Relaxed structures: CoPt3Ni2

Films of CoPt3Ni2 with (110) faces were cut to different thicknesses. Each has the bulk's composition, and bare surfaces. The in-plane lattice was held at the bulk's, and all atoms relaxed.

The (110) surface of CoPt3Ni2 (P4/mmm), 3.8 Å film, spin-polarized, relaxed in PBEsol (VASP):
12
Lattice="10.8347 0 0 0 3.7744 0 0 0 14.8872" pbc="T T F"
Pt 0 1.887 6.515
Pt 3.585 1.887 6.518
Pt 7.25 1.887 6.518
Ni 1.783 0 6.596
Ni 9.052 0 6.596
Co 5.417 0 6.675
Co 5.417 1.887 8.212
Ni 1.783 1.887 8.291
Ni 9.052 1.887 8.291
Pt 0 0 8.372
Pt 3.585 0 8.369
Pt 7.25 0 8.369

The (110) surface of CoPt3Ni2 (P4/mmm), 5.7 Å film, spin-polarized, relaxed in PBEsol (VASP):
18
Lattice="10.8347 0 0 0 3.7744 0 0 0 16.7744" pbc="T T F"
Pt 0 1.887 6.536
Pt 3.61 1.887 6.527
Pt 7.224 1.887 6.527
Ni 1.801 0 6.6
Co 5.417 0 6.582
Ni 9.034 0 6.6
Pt 0 0 8.387
Pt 3.635 0 8.387
Pt 7.2 0 8.387
Ni 1.805 1.887 8.387
Co 5.417 1.887 8.387
Ni 9.029 1.887 8.387
Ni 1.801 0 10.175
Co 5.417 0 10.193
Ni 9.034 0 10.175
Pt 0 1.887 10.239
Pt 3.61 1.887 10.247
Pt 7.224 1.887 10.247

The (110) surface of CoPt3Ni2 (P4/mmm), 7.5 Å film, spin-polarized, relaxed in PBEsol (VASP):
24
Lattice="10.8347 0 0 0 3.7744 0 0 0 18.6616" pbc="T T F"
Pt 0 1.887 6.518
Pt 3.581 1.887 6.525
Pt 7.254 1.887 6.525
Ni 1.788 0 6.612
Co 5.417 0 6.621
Ni 9.047 0 6.612
Co 5.417 1.887 8.282
Pt 0 0 8.394
Pt 3.629 0 8.402
Pt 7.206 0 8.402
Ni 1.797 1.887 8.382
Ni 9.038 1.887 8.382
Ni 1.797 0 10.279
Ni 9.038 0 10.279
Pt 0 1.887 10.267
Pt 3.629 1.887 10.26
Pt 7.206 1.887 10.26
Co 5.417 0 10.379
Ni 1.788 1.887 12.05
Co 5.417 1.887 12.041
Ni 9.047 1.887 12.05
Pt 0 0 12.143
Pt 3.581 0 12.137
Pt 7.254 0 12.137
